Relaxed structures: LiInP2O7

In LiInP2O7, one In atom in 4 was replaced by Zn or Sn. All runs used one cell of 44 atoms, in which the atoms and the lattice relaxed.

LiInP2O7 (P21), relaxed in r2SCAN:
{"group": "P2_1", "cell": {"a": 4.916, "b": 8.461, "c": 7.097, "beta": 109.63}, "sites": [["In", "2a", 0.2164, 0.857, 0.2325], ["Li", "2a", 0.1882, 0.4993, 0.1673], ["O", "2a", 0.0678, 0.0435, 0.3696], ["O", "2a", 0.138, 0.6516, 0.3767], ["O", "2a", 0.2101, 0.3218, 0.9934], ["O", "2a", 0.2336, 0.0226, 0.0047], ["O", "2a", 0.3661, 0.4174, 0.5803], ["O", "2a", 0.3916, 0.6743, 0.0884], ["O", "2a", 0.4053, 0.693, 0.7365], ["P", "2a", 0.2015, 0.5697, 0.5777], ["P", "2a", 0.4038, 0.1763, 0.0314]]}

LiInP2O7 (P21), relaxed in PBEsol:
{"group": "P2_1", "cell": {"a": 4.927, "b": 8.487, "c": 7.1, "beta": 109.29}, "sites": [["In", "2a", 0.2149, 0.8571, 0.2322], ["Li", "2a", 0.1873, 0.5002, 0.1658], ["O", "2a", 0.0632, 0.0432, 0.3671], ["O", "2a", 0.1399, 0.6506, 0.3761], ["O", "2a", 0.2083, 0.3223, 0.9937], ["O", "2a", 0.2323, 0.022, 0.0037], ["O", "2a", 0.3711, 0.4168, 0.5797], ["O", "2a", 0.3911, 0.6746, 0.0884], ["O", "2a", 0.41, 0.6939, 0.7356], ["P", "2a", 0.2063, 0.5692, 0.5786], ["P", "2a", 0.4022, 0.1764, 0.0314]]}

Zn substituting for In in LiInP2O7 (P21), 1 in 4, spin-polarized, relaxed in r2SCAN:
44
Lattice="2.5348 -0.0248 6.6712 0 8.404 -0.0317 -9.751 0.0002 0.0741" pbc="T T T"
O -3.844 2.713 0.019
O -3.759 0.188 0.098
O -5.922 6.926 0.071
O -1.036 6.922 0.11
P -7.853 1.451 0.211
P -2.976 1.485 0.256
O -8.095 5.694 0.612
O -3.184 5.654 0.612
Li -9.233 4.248 1.189
Li -4.372 4.192 1.159
Zn 0.491 7.196 1.47
In -4.356 7.185 1.575
O -7.424 1.611 1.765
O -2.552 1.615 1.801
O -0.46 0.318 2.442
O -5.103 5.463 2.536
O -0.199 5.538 2.521
O -5.431 0.298 2.616
O -7.65 7.625 2.639
P -6.912 0.541 2.834
P -1.896 0.566 2.838
O -2.735 7.704 2.834
P -0.363 4.839 3.846
O -4.442 3.484 3.884
O 0.409 3.524 3.865
P -5.254 4.77 3.881
O -7.173 1.182 4.183
O -2.012 1.275 4.182
O -6.697 4.535 4.239
O -1.813 4.607 4.23
O -4.629 5.819 4.931
O 0.267 5.845 4.941
In -2.835 2.995 5.143
In -7.742 2.973 5.186
Li -2.845 8.352 5.542
Li 2.024 8.349 5.617
O -4.024 1.43 6.071
O 0.828 1.441 6.102
P -4.273 5.685 6.494
P 0.651 5.673 6.491
O -6.161 2.68 6.65
O 1.408 4.361 6.648
O -6.083 0.138 6.735
O -3.495 4.38 6.671

Zn substituting for In in LiInP2O7 (P21), 1 in 4, spin-polarized, relaxed in PBEsol:
44
Lattice="2.5784 -0.0193 6.6958 0.0062 8.4347 -0.0272 -9.7939 -0.007 0.0269" pbc="T T T"
O -8.658 0.154 0.028
O -5.93 6.948 0.039
O -3.778 0.18 0.058
O -1.023 6.943 0.1
P -7.897 1.455 0.192
P -2.999 1.486 0.233
O -8.118 5.716 0.582
O -3.193 5.678 0.603
Li -4.38 4.213 1.129
Li -9.27 4.269 1.128
Zn 0.512 7.23 1.481
In -4.375 7.216 1.555
O -7.482 1.622 1.751
O -2.595 1.623 1.79
O -0.489 0.311 2.417
O -5.102 5.477 2.517
O -0.18 5.554 2.523
O -5.454 0.313 2.554
O -7.698 7.654 2.645
P -6.943 0.529 2.807
P -1.926 0.562 2.821
O -2.766 7.724 2.831
O -4.407 3.497 3.866
O 0.479 3.538 3.863
P -5.229 4.785 3.875
P -0.313 4.849 3.861
O -7.163 1.181 4.172
O -2.03 1.269 4.178
O -6.678 4.55 4.248
O -1.769 4.604 4.246
O -4.593 5.846 4.917
O 0.315 5.871 4.948
In -2.823 3.002 5.147
In -7.734 2.977 5.164
Li -2.827 8.394 5.552
Li 2.075 8.387 5.647
O -4.014 1.439 6.075
O 0.863 1.451 6.112
P -4.243 5.707 6.49
P 0.698 5.699 6.508
O -6.167 2.694 6.646
O -1.292 2.702 6.687
O -3.466 4.392 6.676
O 1.448 4.373 6.675

Sn substituting for In in LiInP2O7 (P21), 1 in 4, spin-polarized, relaxed in r2SCAN:
44
Lattice="2.5734 -0.009 6.7232 -0.0071 8.5133 -0.0086 -9.8035 0.0083 0.0383" pbc="T T T"
O -3.777 0.226 0.047
O -8.666 0.2 0.139
O -5.933 7.002 0.054
P -3.006 1.528 0.228
P -7.891 1.509 0.296
O -3.196 5.748 0.551
O -8.099 5.785 0.608
Li -9.274 4.283 1.09
Li -4.366 4.272 1.112
In -4.356 7.293 1.555
Sn 0.447 7.319 1.64
O -7.469 1.655 1.838
O -2.667 1.694 1.791
O -5.396 0.356 2.524
O -0.508 0.592 2.496
O -0.157 5.312 2.507
O -5.069 5.552 2.565
O -2.669 7.822 2.699
P -1.985 0.665 2.827
P -6.836 0.606 2.89
O -7.662 7.833 2.852
P -0.375 4.713 3.884
P -5.261 4.861 3.909
O 0.395 3.415 4.025
O -4.489 3.556 3.951
O -6.993 1.286 4.243
O -2.246 1.263 4.2
O -1.839 4.554 4.216
O -6.716 4.644 4.257
O 0.232 5.82 4.895
O -4.629 5.904 4.972
In -7.719 3.036 5.214
In -2.883 3.025 5.194
Li 2.05 0.012 5.62
Li -2.856 0.008 5.652
O -4.043 1.478 6.196
O 0.881 1.49 6.188
P 0.652 5.746 6.44
P -4.236 5.77 6.525
O 1.498 6.997 6.639
O -1.294 2.745 6.67
O -3.474 4.462 6.708
O 1.444 4.462 6.653
O -6.184 2.724 6.754

Sn substituting for In in LiInP2O7 (P21), 1 in 4, spin-polarized, relaxed in PBEsol:
44
Lattice="2.6026 -0.0009 6.742 -0.0023 8.5405 -0.0002 -9.8492 0.0027 0.0133" pbc="T T T"
O -3.793 0.212 0.024
O -5.951 7.021 0.041
O -8.71 0.206 0.086
P -3.02 1.522 0.213
P -7.936 1.52 0.27
O -8.117 5.775 0.593
O -3.211 5.762 0.561
Li -9.312 4.303 1.074
Li -4.377 4.282 1.101
In -4.385 7.313 1.548
Sn 0.467 7.345 1.641
O -7.543 1.661 1.829
O -2.685 1.688 1.786
O -5.447 0.356 2.477
O -0.534 0.542 2.508
O -0.153 5.372 2.518
O -5.078 5.56 2.554
O -2.722 7.831 2.722
P -2.02 0.643 2.828
P -6.886 0.611 2.877
O -7.719 7.863 2.895
O -4.466 3.562 3.941
P -0.344 4.748 3.903
P -5.249 4.871 3.913
O 0.447 3.45 4.01
O -7.005 1.309 4.234
O -2.267 1.257 4.206
O -1.812 4.572 4.24
O -6.709 4.658 4.274
O 0.267 5.861 4.914
O -4.601 5.926 4.965
In -2.869 3.038 5.197
In -7.736 3.056 5.21
Li 2.077 0.021 5.628
Li -2.864 0.02 5.669
O -4.037 1.5 6.207
O 0.904 1.499 6.188
P -4.218 5.782 6.528
P 0.678 5.776 6.471
O -6.2 2.755 6.748
O -1.282 2.756 6.679
O -3.444 4.473 6.717
O 1.472 4.482 6.687
O 1.523 7.035 6.678
